Relaxed structures: Pb4SSe3

In Pb4SSe3, one Se atom in 12 (site 2 of 2) was replaced by Cl or As. All runs used one cell of 32 atoms, in which the atoms and the lattice relaxed.

Cl substituting for Se (site 2 of 2) in Pb4SSe3 (P4/mmm), 1 in 12, relaxed in r2SCAN (VASP):
{"group": "I4/mmm", "cell": {"a": 8.68, "c": 24.544}, "sites": [["Cl", "2a", 0, 0, 0], ["Pb", "4e", 0, 0, 0.1328], ["Pb", "4e", 0, 0, 0.3705], ["Pb", "8f", 0.25, 0.25, 0.25], ["Pb", "8g", 0, 0.5, 0.1283], ["Pb", "8h", 0.2451, 0.2451, 0.5], ["S", "4d", 0, 0.5, 0.25], ["S", "4e", 0, 0, 0.2487], ["Se", "2b", 0, 0, 0.5], ["Se", "4c", 0, 0.5, 0], ["Se", "16m", 0.25, 0.25, 0.3747]]}

Cl substituting for Se (site 2 of 2) in Pb4SSe3 (P4/mmm), 1 in 12, relaxed in PBEsol (VASP):
{"group": "I4/mmm", "cell": {"a": 8.572, "c": 24.249}, "sites": [["Cl", "2a", 0, 0, 0], ["Pb", "4e", 0, 0, 0.1324], ["Pb", "4e", 0, 0, 0.3708], ["Pb", "8f", 0.25, 0.25, 0.25], ["Pb", "8g", 0, 0.5, 0.1283], ["Pb", "8h", 0.2458, 0.2458, 0.5], ["S", "4d", 0, 0.5, 0.25], ["S", "4e", 0, 0, 0.249], ["Se", "2b", 0, 0, 0.5], ["Se", "4c", 0, 0.5, 0], ["Se", "16m", 0.25, 0.25, 0.1251]]}

As substituting for Se (site 2 of 2) in Pb4SSe3 (P4/mmm), 1 in 12, spin-polarized, relaxed in r2SCAN (VASP):
{"group": "I4/mmm", "cell": {"a": 8.631, "c": 24.538}, "sites": [["As", "2a", 0, 0, 0], ["Pb", "4e", 0, 0, 0.1229], ["Pb", "4e", 0, 0, 0.3719], ["Pb", "8f", 0.25, 0.25, 0.25], ["Pb", "8g", 0, 0.5, 0.1278], ["Pb", "8h", 0.2462, 0.2462, 0], ["S", "4d", 0, 0.5, 0.25], ["S", "4e", 0, 0, 0.2517], ["Se", "2b", 0, 0, 0.5], ["Se", "4c", 0, 0.5, 0], ["Se", "16m", 0.25, 0.25, 0.3743]]}

As substituting for Se (site 2 of 2) in Pb4SSe3 (P4/mmm), 1 in 12, spin-polarized, relaxed in PBEsol (VASP):
{"group": "I4/mmm", "cell": {"a": 8.528, "c": 24.238}, "sites": [["As", "2a", 0, 0, 0], ["Pb", "4e", 0, 0, 0.1237], ["Pb", "4e", 0, 0, 0.3721], ["Pb", "8f", 0.25, 0.25, 0.25], ["Pb", "8g", 0, 0.5, 0.1278], ["Pb", "8h", 0.2463, 0.2463, 0], ["S", "4d", 0, 0.5, 0.25], ["S", "4e", 0, 0, 0.2512], ["Se", "2b", 0, 0, 0.5], ["Se", "4c", 0, 0.5, 0], ["Se", "16m", 0.2499, 0.2499, 0.3743]]}
